Relaxed structures: C16H48Ge4In2P2

In C16H48Ge4In2P2, every In atom was replaced by Al, Ga or Tl. Each began in the structure of C16H48Ge4In2P2, and the atoms and the lattice relaxed within its symmetry.

C16H48Ge4In2P2 (P-1), relaxed in rVV10 (our DFT code):
{"group": "P-1", "cell": {"a": 9.166, "b": 9.34, "c": 9.607, "alpha": 78.07, "beta": 81.03, "gamma": 66.61}, "sites": [["C", "2i", 0.1344, 0.6371, 0.4545], ["C", "2i", 0.1424, 0.1277, 0.8571], ["C", "2i", 0.2037, 0.9821, 0.2862], ["C", "2i", 0.2691, 0.7859, 0.6569], ["C", "2i", 0.3007, 0.6234, 0.0712], ["C", "2i", 0.3086, 0.2099, 0.4272], ["C", "2i", 0.385, 0.407, 0.6871], ["C", "2i", 0.4087, 0.1802, 0.096], ["Ge", "2i", 0.2026, 0.6106, 0.6474], ["Ge", "2i", 0.2398, 0.1825, 0.252], ["H", "2i", 0.0392, 0.7533, 0.4301], ["H", "2i", 0.0911, 0.5453, 0.4477], ["H", "2i", 0.1032, 0.1015, 0.7664], ["H", "2i", 0.1257, 0.9756, 0.3842], ["H", "2i", 0.1478, 0.9744, 0.1966], ["H", "2i", 0.1638, 0.0257, 0.9431], ["H", "2i", 0.1682, 0.8994, 0.641], ["H", "2i", 0.2177, 0.2164, 0.5171], ["H", "2i", 0.2354, 0.6302, 0.3744], ["H", "2i", 0.2542, 0.1463, 0.8234], ["H", "2i", 0.3106, 0.7352, 0.0771], ["H", "2i", 0.3124, 0.7707, 0.7612], ["H", "2i", 0.318, 0.8813, 0.2982], ["H", "2i", 0.3341, 0.3179, 0.4072], ["H", "2i", 0.3516, 0.5366, 0.1642], ["H", "2i", 0.3525, 0.3084, 0.6786], ["H", "2i", 0.3647, 0.7879, 0.5729], ["H", "2i", 0.3692, 0.5794, 0.9744], ["H", "2i", 0.3796, 0.1563, 0.9991], ["H", "2i", 0.4183, 0.1084, 0.4555], ["H", "2i", 0.4223, 0.391, 0.7941], ["H", "2i", 0.4224, 0.2944, 0.0731], ["H", "2i", 0.4779, 0.9124, 0.8709], ["H", "2i", 0.4857, 0.4075, 0.6083], ["In", "2i", 0.0475, 0.6606, 0.0699], ["P", "2i", 0.0056, 0.3907, 0.1771]]}

C16H48Ge4In2P2 (P-1), relaxed in r2SCAN+D3(BJ) (our DFT code):
{"group": "P-1", "cell": {"a": 9.147, "b": 9.349, "c": 9.554, "alpha": 78.27, "beta": 80.96, "gamma": 66.62}, "sites": [["C", "2i", 0.1335, 0.642, 0.4584], ["C", "2i", 0.1382, 0.1353, 0.8555], ["C", "2i", 0.2039, 0.9883, 0.2862], ["C", "2i", 0.2657, 0.785, 0.6609], ["C", "2i", 0.297, 0.6193, 0.0723], ["C", "2i", 0.3069, 0.2155, 0.4221], ["C", "2i", 0.3808, 0.4128, 0.6867], ["C", "2i", 0.4061, 0.1811, 0.0954], ["Ge", "2i", 0.2004, 0.6129, 0.6499], ["Ge", "2i", 0.2388, 0.1859, 0.25], ["H", "2i", 0.0392, 0.7575, 0.435], ["H", "2i", 0.0902, 0.5519, 0.4484], ["H", "2i", 0.098, 0.1091, 0.7658], ["H", "2i", 0.1266, 0.9822, 0.3844], ["H", "2i", 0.1483, 0.9783, 0.1978], ["H", "2i", 0.1599, 0.0338, 0.9407], ["H", "2i", 0.1659, 0.898, 0.6453], ["H", "2i", 0.2173, 0.2228, 0.5128], ["H", "2i", 0.2341, 0.6363, 0.3785], ["H", "2i", 0.2506, 0.151, 0.8201], ["H", "2i", 0.3075, 0.73, 0.0782], ["H", "2i", 0.3088, 0.7705, 0.7649], ["H", "2i", 0.3179, 0.8886, 0.2983], ["H", "2i", 0.3327, 0.3224, 0.4015], ["H", "2i", 0.3483, 0.5339, 0.1651], ["H", "2i", 0.3492, 0.315, 0.6764], ["H", "2i", 0.3611, 0.7868, 0.5771], ["H", "2i", 0.3669, 0.575, 0.9762], ["H", "2i", 0.3784, 0.1557, 0.9988], ["H", "2i", 0.4163, 0.1151, 0.45], ["H", "2i", 0.4176, 0.3952, 0.7939], ["H", "2i", 0.4201, 0.294, 0.0713], ["H", "2i", 0.4809, 0.9102, 0.8713], ["H", "2i", 0.4816, 0.4135, 0.6088], ["In", "2i", 0.0469, 0.6554, 0.0706], ["P", "2i", 0.0063, 0.3896, 0.1768]]}

C16H48Ge4In2P2 (P-1), relaxed in r2SCAN+rVV10 (our DFT code):
{"group": "P-1", "cell": {"a": 9.134, "b": 9.371, "c": 9.547, "alpha": 78.34, "beta": 80.98, "gamma": 66.44}, "sites": [["C", "2i", 0.1309, 0.6462, 0.4582], ["C", "2i", 0.1395, 0.1354, 0.8546], ["C", "2i", 0.2066, 0.9891, 0.2879], ["C", "2i", 0.2643, 0.7852, 0.6633], ["C", "2i", 0.2972, 0.6185, 0.0731], ["C", "2i", 0.3082, 0.219, 0.4208], ["C", "2i", 0.3807, 0.4133, 0.686], ["C", "2i", 0.4066, 0.1825, 0.0939], ["Ge", "2i", 0.1997, 0.6137, 0.65], ["Ge", "2i", 0.2398, 0.1872, 0.2495], ["H", "2i", 0.0358, 0.7621, 0.4369], ["H", "2i", 0.0872, 0.5569, 0.4468], ["H", "2i", 0.0977, 0.1094, 0.7655], ["H", "2i", 0.1295, 0.9837, 0.3867], ["H", "2i", 0.1508, 0.9775, 0.2], ["H", "2i", 0.1621, 0.034, 0.94], ["H", "2i", 0.1638, 0.8982, 0.6482], ["H", "2i", 0.2183, 0.227, 0.5118], ["H", "2i", 0.2312, 0.6418, 0.3779], ["H", "2i", 0.252, 0.1509, 0.8179], ["H", "2i", 0.3073, 0.7294, 0.0785], ["H", "2i", 0.3075, 0.7699, 0.7677], ["H", "2i", 0.3215, 0.8899, 0.3003], ["H", "2i", 0.333, 0.3263, 0.3988], ["H", "2i", 0.3484, 0.5336, 0.1664], ["H", "2i", 0.3496, 0.3162, 0.6733], ["H", "2i", 0.36, 0.7876, 0.5796], ["H", "2i", 0.3676, 0.5736, 0.977], ["H", "2i", 0.3786, 0.1559, 0.9978], ["H", "2i", 0.417, 0.3939, 0.794], ["H", "2i", 0.4185, 0.1193, 0.4494], ["H", "2i", 0.4196, 0.2958, 0.0689], ["H", "2i", 0.4795, 0.908, 0.8727], ["H", "2i", 0.4822, 0.4151, 0.609], ["In", "2i", 0.0462, 0.6553, 0.0711], ["P", "2i", 0.0062, 0.3898, 0.1761]]}

C16H48Ge4Al2P2 (P-1), relaxed in HSE06+D3 (VASP):
{"group": "P-1", "cell": {"a": 9.058, "b": 9.353, "c": 9.67, "alpha": 78.32, "beta": 81.35, "gamma": 65.5}, "sites": [["Al", "2i", 0.0381, 0.6402, 0.0687], ["C", "2i", 0.1182, 0.6601, 0.4772], ["C", "2i", 0.1328, 0.1764, 0.8533], ["C", "2i", 0.2362, 0.9828, 0.2798], ["C", "2i", 0.239, 0.8053, 0.6826], ["C", "2i", 0.2625, 0.6232, 0.0695], ["C", "2i", 0.3213, 0.2245, 0.409], ["C", "2i", 0.3793, 0.4294, 0.6945], ["C", "2i", 0.4338, 0.1787, 0.0921], ["Ge", "2i", 0.1871, 0.6271, 0.6667], ["Ge", "2i", 0.261, 0.1846, 0.2396], ["H", "2i", 0.0176, 0.7753, 0.4561], ["H", "2i", 0.0809, 0.5676, 0.463], ["H", "2i", 0.1, 0.1678, 0.7519], ["H", "2i", 0.1314, 0.9163, 0.6733], ["H", "2i", 0.1437, 0.0658, 0.9243], ["H", "2i", 0.1537, 0.9796, 0.3737], ["H", "2i", 0.1886, 0.9644, 0.191], ["H", "2i", 0.2191, 0.6599, 0.3997], ["H", "2i", 0.2303, 0.2313, 0.4977], ["H", "2i", 0.2531, 0.1799, 0.8358], ["H", "2i", 0.2639, 0.7422, 0.0465], ["H", "2i", 0.2879, 0.7875, 0.7837], ["H", "2i", 0.309, 0.5698, 0.1739], ["H", "2i", 0.3298, 0.815, 0.5975], ["H", "2i", 0.3406, 0.3347, 0.3863], ["H", "2i", 0.3499, 0.5536, 0.9928], ["H", "2i", 0.3543, 0.8855, 0.2992], ["H", "2i", 0.3553, 0.3309, 0.6742], ["H", "2i", 0.4092, 0.1554, 0.9941], ["H", "2i", 0.4184, 0.4031, 0.8012], ["H", "2i", 0.4356, 0.1266, 0.4392], ["H", "2i", 0.4488, 0.2908, 0.0721], ["H", "2i", 0.453, 0.9162, 0.8714], ["H", "2i", 0.4779, 0.4415, 0.6195], ["P", "2i", 0.0187, 0.385, 0.1627]]}

C16H48Ge4Al2P2 (P-1), relaxed in rVV10 (our DFT code):
{"group": "P-1", "cell": {"a": 9.044, "b": 9.276, "c": 9.578, "alpha": 78.44, "beta": 81.3, "gamma": 65.84}, "sites": [["Al", "2i", 0.0394, 0.6457, 0.0665], ["C", "2i", 0.1194, 0.6559, 0.4651], ["C", "2i", 0.1347, 0.1669, 0.8581], ["C", "2i", 0.233, 0.9782, 0.2822], ["C", "2i", 0.2421, 0.8083, 0.6747], ["C", "2i", 0.267, 0.626, 0.065], ["C", "2i", 0.3224, 0.2232, 0.4182], ["C", "2i", 0.386, 0.4235, 0.69], ["C", "2i", 0.4354, 0.1799, 0.0912], ["Ge", "2i", 0.1909, 0.6245, 0.6584], ["Ge", "2i", 0.261, 0.1837, 0.2435], ["H", "2i", 0.0181, 0.7722, 0.4452], ["H", "2i", 0.0806, 0.5618, 0.4533], ["H", "2i", 0.1032, 0.1516, 0.757], ["H", "2i", 0.1327, 0.9192, 0.6646], ["H", "2i", 0.1497, 0.056, 0.9335], ["H", "2i", 0.1498, 0.9749, 0.3776], ["H", "2i", 0.1836, 0.9627, 0.1911], ["H", "2i", 0.2198, 0.6555, 0.3846], ["H", "2i", 0.2295, 0.2302, 0.5073], ["H", "2i", 0.254, 0.1754, 0.8375], ["H", "2i", 0.2716, 0.7454, 0.0442], ["H", "2i", 0.2889, 0.7912, 0.7783], ["H", "2i", 0.3165, 0.5675, 0.1694], ["H", "2i", 0.3341, 0.8193, 0.5891], ["H", "2i", 0.3423, 0.3348, 0.3956], ["H", "2i", 0.351, 0.8788, 0.3004], ["H", "2i", 0.3515, 0.5575, 0.984], ["H", "2i", 0.3607, 0.3223, 0.6742], ["H", "2i", 0.4092, 0.1565, 0.9921], ["H", "2i", 0.4246, 0.4023, 0.798], ["H", "2i", 0.4367, 0.1241, 0.4491], ["H", "2i", 0.4488, 0.2946, 0.0712], ["H", "2i", 0.45, 0.9151, 0.8733], ["H", "2i", 0.4854, 0.4332, 0.6122], ["P", "2i", 0.0169, 0.3883, 0.166]]}

C16H48Ge4Al2P2 (P-1), relaxed in r2SCAN+D3(BJ) (our DFT code):
{"group": "P-1", "cell": {"a": 9.017, "b": 9.279, "c": 9.541, "alpha": 78.49, "beta": 81.15, "gamma": 65.76}, "sites": [["Al", "2i", 0.0397, 0.6423, 0.0656], ["C", "2i", 0.1199, 0.6582, 0.4682], ["C", "2i", 0.1309, 0.1699, 0.8588], ["C", "2i", 0.2314, 0.9837, 0.2832], ["C", "2i", 0.2422, 0.8039, 0.6767], ["C", "2i", 0.2667, 0.6221, 0.0639], ["C", "2i", 0.319, 0.2264, 0.4153], ["C", "2i", 0.3821, 0.4246, 0.6901], ["C", "2i", 0.4314, 0.1811, 0.0921], ["Ge", "2i", 0.1903, 0.6239, 0.6599], ["Ge", "2i", 0.2585, 0.1865, 0.243], ["H", "2i", 0.0206, 0.775, 0.4485], ["H", "2i", 0.0792, 0.5671, 0.454], ["H", "2i", 0.096, 0.1535, 0.7602], ["H", "2i", 0.1339, 0.9147, 0.6662], ["H", "2i", 0.1463, 0.0607, 0.9353], ["H", "2i", 0.1509, 0.9792, 0.38], ["H", "2i", 0.1801, 0.9676, 0.1941], ["H", "2i", 0.2207, 0.657, 0.3883], ["H", "2i", 0.2262, 0.2346, 0.5044], ["H", "2i", 0.2506, 0.176, 0.8343], ["H", "2i", 0.2706, 0.7405, 0.0478], ["H", "2i", 0.2886, 0.7876, 0.78], ["H", "2i", 0.3179, 0.56, 0.1664], ["H", "2i", 0.3344, 0.8138, 0.5914], ["H", "2i", 0.34, 0.3366, 0.3929], ["H", "2i", 0.3497, 0.8851, 0.2994], ["H", "2i", 0.3508, 0.5584, 0.9806], ["H", "2i", 0.3561, 0.3245, 0.6747], ["H", "2i", 0.4059, 0.157, 0.9934], ["H", "2i", 0.4215, 0.403, 0.7973], ["H", "2i", 0.4324, 0.1277, 0.4466], ["H", "2i", 0.4456, 0.2945, 0.0714], ["H", "2i", 0.4544, 0.9133, 0.8725], ["H", "2i", 0.4815, 0.4327, 0.6121], ["P", "2i", 0.0166, 0.3881, 0.1669]]}

C16H48Ge4Al2P2 (P-1), relaxed in r2SCAN+rVV10 (our DFT code):
{"group": "P-1", "cell": {"a": 9.01, "b": 9.329, "c": 9.529, "alpha": 78.68, "beta": 80.56, "gamma": 65.57}, "sites": [["Al", "2i", 0.0386, 0.6411, 0.0679], ["C", "2i", 0.1212, 0.6626, 0.4689], ["C", "2i", 0.1339, 0.1733, 0.853], ["C", "2i", 0.2305, 0.9866, 0.2854], ["C", "2i", 0.2464, 0.801, 0.6805], ["C", "2i", 0.2665, 0.62, 0.0662], ["C", "2i", 0.3164, 0.2321, 0.4125], ["C", "2i", 0.3841, 0.4244, 0.6872], ["C", "2i", 0.4324, 0.1803, 0.0895], ["Ge", "2i", 0.1928, 0.6242, 0.6603], ["Ge", "2i", 0.2576, 0.1882, 0.2417], ["H", "2i", 0.0209, 0.7791, 0.4532], ["H", "2i", 0.0802, 0.5727, 0.4526], ["H", "2i", 0.102, 0.1621, 0.7509], ["H", "2i", 0.1374, 0.9115, 0.6769], ["H", "2i", 0.1454, 0.063, 0.9254], ["H", "2i", 0.149, 0.9846, 0.3833], ["H", "2i", 0.1797, 0.9678, 0.1976], ["H", "2i", 0.2202, 0.2473, 0.5008], ["H", "2i", 0.2214, 0.6636, 0.3875], ["H", "2i", 0.2551, 0.1772, 0.8329], ["H", "2i", 0.2705, 0.7377, 0.0536], ["H", "2i", 0.2979, 0.7799, 0.7819], ["H", "2i", 0.3176, 0.5552, 0.1678], ["H", "2i", 0.3358, 0.8141, 0.5921], ["H", "2i", 0.3425, 0.339, 0.3868], ["H", "2i", 0.3493, 0.8888, 0.3018], ["H", "2i", 0.3512, 0.5585, 0.9805], ["H", "2i", 0.36, 0.3276, 0.6617], ["H", "2i", 0.4085, 0.1532, 0.9916], ["H", "2i", 0.4173, 0.396, 0.7973], ["H", "2i", 0.4271, 0.1318, 0.4471], ["H", "2i", 0.4452, 0.2939, 0.0668], ["H", "2i", 0.4528, 0.9121, 0.8745], ["H", "2i", 0.4875, 0.4356, 0.615], ["P", "2i", 0.0157, 0.3878, 0.1659]]}

C16H48Ge4Ga2P2 (P-1), relaxed in rVV10 (our DFT code):
{"group": "P-1", "cell": {"a": 9.025, "b": 9.281, "c": 9.53, "alpha": 78.48, "beta": 81.46, "gamma": 65.97}, "sites": [["C", "2i", 0.1226, 0.652, 0.4624], ["C", "2i", 0.1292, 0.1596, 0.8605], ["C", "2i", 0.2253, 0.9806, 0.2829], ["C", "2i", 0.2491, 0.8006, 0.6727], ["C", "2i", 0.2758, 0.6205, 0.0674], ["C", "2i", 0.3189, 0.2216, 0.4203], ["C", "2i", 0.3878, 0.4166, 0.6898], ["C", "2i", 0.43, 0.1795, 0.0907], ["Ga", "2i", 0.0435, 0.6474, 0.0663], ["Ge", "2i", 0.194, 0.6186, 0.6575], ["Ge", "2i", 0.2552, 0.1853, 0.2441], ["H", "2i", 0.0243, 0.7701, 0.4416], ["H", "2i", 0.0796, 0.5611, 0.4497], ["H", "2i", 0.0881, 0.1393, 0.7661], ["H", "2i", 0.1413, 0.9126, 0.6596], ["H", "2i", 0.147, 0.9755, 0.3818], ["H", "2i", 0.1479, 0.0538, 0.9432], ["H", "2i", 0.1697, 0.9676, 0.1939], ["H", "2i", 0.2246, 0.6484, 0.3825], ["H", "2i", 0.2249, 0.2296, 0.509], ["H", "2i", 0.2463, 0.1711, 0.83], ["H", "2i", 0.2805, 0.7382, 0.0605], ["H", "2i", 0.2941, 0.785, 0.7776], ["H", "2i", 0.3266, 0.5474, 0.168], ["H", "2i", 0.3413, 0.3318, 0.399], ["H", "2i", 0.3434, 0.8084, 0.588], ["H", "2i", 0.3439, 0.8809, 0.2963], ["H", "2i", 0.3537, 0.5636, 0.9778], ["H", "2i", 0.3602, 0.3157, 0.677], ["H", "2i", 0.4029, 0.1552, 0.9918], ["H", "2i", 0.4283, 0.3971, 0.7975], ["H", "2i", 0.4319, 0.121, 0.452], ["H", "2i", 0.4443, 0.2937, 0.0692], ["H", "2i", 0.4554, 0.9154, 0.8733], ["H", "2i", 0.4868, 0.4238, 0.61], ["P", "2i", 0.0133, 0.392, 0.1656]]}

C16H48Ge4Ga2P2 (P-1), relaxed in r2SCAN+D3(BJ) (our DFT code):
{"group": "P-1", "cell": {"a": 9.001, "b": 9.32, "c": 9.516, "alpha": 78.58, "beta": 81.28, "gamma": 65.5}, "sites": [["C", "2i", 0.1185, 0.6622, 0.4694], ["C", "2i", 0.1309, 0.1693, 0.8562], ["C", "2i", 0.2299, 0.987, 0.2863], ["C", "2i", 0.2435, 0.7996, 0.6822], ["C", "2i", 0.2696, 0.6188, 0.0681], ["C", "2i", 0.3187, 0.2305, 0.4137], ["C", "2i", 0.383, 0.4224, 0.6893], ["C", "2i", 0.431, 0.1795, 0.0911], ["Ga", "2i", 0.0405, 0.6427, 0.0672], ["Ge", "2i", 0.1903, 0.6222, 0.6623], ["Ge", "2i", 0.2568, 0.189, 0.2423], ["H", "2i", 0.0189, 0.7795, 0.4529], ["H", "2i", 0.0769, 0.5735, 0.4516], ["H", "2i", 0.0919, 0.1546, 0.7589], ["H", "2i", 0.1353, 0.911, 0.6719], ["H", "2i", 0.1471, 0.0617, 0.9342], ["H", "2i", 0.1523, 0.9836, 0.3855], ["H", "2i", 0.1748, 0.9703, 0.1998], ["H", "2i", 0.219, 0.6628, 0.3897], ["H", "2i", 0.2256, 0.2407, 0.503], ["H", "2i", 0.2491, 0.1778, 0.8301], ["H", "2i", 0.2728, 0.7366, 0.055], ["H", "2i", 0.29, 0.7818, 0.7861], ["H", "2i", 0.3185, 0.5535, 0.1707], ["H", "2i", 0.3366, 0.8092, 0.5974], ["H", "2i", 0.3402, 0.3398, 0.3897], ["H", "2i", 0.3492, 0.8886, 0.3004], ["H", "2i", 0.3514, 0.5563, 0.9831], ["H", "2i", 0.3572, 0.3244, 0.6693], ["H", "2i", 0.4048, 0.1551, 0.9926], ["H", "2i", 0.4216, 0.3966, 0.7978], ["H", "2i", 0.4323, 0.1317, 0.4458], ["H", "2i", 0.4467, 0.2916, 0.0693], ["H", "2i", 0.4549, 0.9155, 0.8726], ["H", "2i", 0.4833, 0.432, 0.6132], ["P", "2i", 0.0155, 0.3905, 0.1639]]}

C16H48Ge4Ga2P2 (P-1), relaxed in r2SCAN+rVV10 (our DFT code):
{"group": "P-1", "cell": {"a": 8.995, "b": 9.312, "c": 9.505, "alpha": 78.58, "beta": 81.27, "gamma": 65.56}, "sites": [["C", "2i", 0.1183, 0.663, 0.4688], ["C", "2i", 0.132, 0.1696, 0.8556], ["C", "2i", 0.2306, 0.9865, 0.2866], ["C", "2i", 0.2429, 0.8012, 0.6824], ["C", "2i", 0.2694, 0.6196, 0.0682], ["C", "2i", 0.3188, 0.2309, 0.4143], ["C", "2i", 0.3827, 0.4238, 0.6891], ["C", "2i", 0.4318, 0.1797, 0.0912], ["Ga", "2i", 0.0402, 0.6431, 0.0672], ["Ge", "2i", 0.1897, 0.6235, 0.6621], ["Ge", "2i", 0.2575, 0.1889, 0.2426], ["H", "2i", 0.0182, 0.7802, 0.4519], ["H", "2i", 0.077, 0.5734, 0.4514], ["H", "2i", 0.0941, 0.1559, 0.757], ["H", "2i", 0.1344, 0.9127, 0.6732], ["H", "2i", 0.1479, 0.0612, 0.9327], ["H", "2i", 0.1525, 0.983, 0.3858], ["H", "2i", 0.1758, 0.9696, 0.1997], ["H", "2i", 0.2189, 0.6637, 0.3888], ["H", "2i", 0.2253, 0.2416, 0.5036], ["H", "2i", 0.2504, 0.1787, 0.8308], ["H", "2i", 0.2727, 0.7377, 0.0546], ["H", "2i", 0.2904, 0.7824, 0.7862], ["H", "2i", 0.318, 0.5547, 0.1713], ["H", "2i", 0.3355, 0.8115, 0.597], ["H", "2i", 0.3409, 0.3403, 0.39], ["H", "2i", 0.35, 0.8879, 0.3011], ["H", "2i", 0.3517, 0.5566, 0.9834], ["H", "2i", 0.3576, 0.3259, 0.6671], ["H", "2i", 0.4058, 0.1551, 0.9926], ["H", "2i", 0.4202, 0.3966, 0.7984], ["H", "2i", 0.4324, 0.1319, 0.4471], ["H", "2i", 0.4471, 0.2924, 0.0694], ["H", "2i", 0.4538, 0.9151, 0.8724], ["H", "2i", 0.4838, 0.4345, 0.6141], ["P", "2i", 0.016, 0.3902, 0.164]]}

C16H48Ge4Tl2P2 (P-1), relaxed in r2SCAN+rVV10 (our DFT code):
{"group": "P-1", "cell": {"a": 9.163, "b": 9.324, "c": 9.549, "alpha": 78.51, "beta": 81.3, "gamma": 67.14}, "sites": [["C", "2i", 0.1339, 0.641, 0.4554], ["C", "2i", 0.1517, 0.1277, 0.8554], ["C", "2i", 0.1978, 0.9893, 0.2882], ["C", "2i", 0.2662, 0.7859, 0.6581], ["C", "2i", 0.3036, 0.2151, 0.4254], ["C", "2i", 0.3062, 0.6166, 0.0722], ["C", "2i", 0.3786, 0.4151, 0.6855], ["C", "2i", 0.4019, 0.1806, 0.0999], ["Ge", "2i", 0.1983, 0.6137, 0.6482], ["Ge", "2i", 0.2329, 0.1878, 0.2526], ["H", "2i", 0.0409, 0.7563, 0.4304], ["H", "2i", 0.0905, 0.5505, 0.4448], ["H", "2i", 0.1136, 0.0958, 0.7675], ["H", "2i", 0.1201, 0.983, 0.3859], ["H", "2i", 0.1427, 0.9785, 0.1991], ["H", "2i", 0.1679, 0.8989, 0.6411], ["H", "2i", 0.18, 0.0289, 0.9429], ["H", "2i", 0.2137, 0.225, 0.5156], ["H", "2i", 0.2355, 0.6347, 0.3772], ["H", "2i", 0.2554, 0.1586, 0.8186], ["H", "2i", 0.3092, 0.7724, 0.7622], ["H", "2i", 0.3109, 0.8901, 0.3013], ["H", "2i", 0.3221, 0.7243, 0.0807], ["H", "2i", 0.3332, 0.3203, 0.4047], ["H", "2i", 0.3497, 0.3167, 0.6704], ["H", "2i", 0.3513, 0.5275, 0.1643], ["H", "2i", 0.3617, 0.7865, 0.5745], ["H", "2i", 0.3689, 0.5732, 0.9739], ["H", "2i", 0.3764, 0.1521, 0.0035], ["H", "2i", 0.4104, 0.113, 0.4542], ["H", "2i", 0.4119, 0.3957, 0.7946], ["H", "2i", 0.4168, 0.2936, 0.0741], ["H", "2i", 0.4804, 0.4191, 0.6109], ["H", "2i", 0.4868, 0.9097, 0.8635], ["P", "2i", 0.0048, 0.3922, 0.1782], ["Tl", "2i", 0.0487, 0.6677, 0.0707]]}
